LiAlC2O6 (R-3)

LiAlC2O6 was built from CuAlC2O6 (R-3; itself made from ZnCO3 by substitution) by replacing Cu by Li.

We optimised the atoms and lattice with plane-wave LDA in VASP, keeping the symmetry. We then ran r2SCAN (VASP) on the result. For comparison we relaxed it with the machine-learned potential MACE-MPA-0.

Computing times, on virtual CPUs of a shared server
Method | k-points | One run
LDA (VASP) | 7×7×7 | 2.9 min on 1 CPU
r2SCAN (VASP) | 7×7×7 | 7 min on 2 CPUs
MACE-MPA-0 | n/a | under 1 s on 1 CPU
One run is the wall time to compute the 10-atom cell from scratch, at fixed geometry with those k-points, plus any analysis of its bands, orbitals and charges, which differs between methods.

The formation energy's elemental references include diamond-cubic C.

data_LiAlC2O6
_symmetry_space_group_name_H-M 'R-3'
_symmetry_Int_Tables_number 148
_cell_length_a 4.493
_cell_length_b 4.493
_cell_length_c 14.222
_cell_angle_alpha 90
_cell_angle_beta 90
_cell_angle_gamma 120
loop_
_atom_site_label
_atom_site_fract_x
_atom_site_fract_y
_atom_site_fract_z
C1 0 0 0.2432
O1 0.026 0.2978 0.2437
Al1 0 0 0.5
Li1 0 0 0

Li has 6 O at 2.13 Å; Al has 6 O at 1.89 Å; C has 3 O at 1.28 Å.

Property | Method and value
Band gap (eV) | LDA gives 4.58, r2SCAN gives 5.44
Formation energy (eV/atom) | LDA gives −2.306, MACE-MPA-0 gives −2.110
Volume per atom (Å³) | LDA gives 8.29, MACE-MPA-0 gives 9.01
Bulk modulus (GPa) | MACE-MPA-0 gives 73
Harmonic-mean electron mass (m_e) | LDA gives 1.058

In LDA the gap is indirect; the valence edge is mainly O p; the conduction edge is mainly C p and O p.

At 0 K, MACE-MPA-0 finds no imaginary vibration in a supercell of 80 atoms.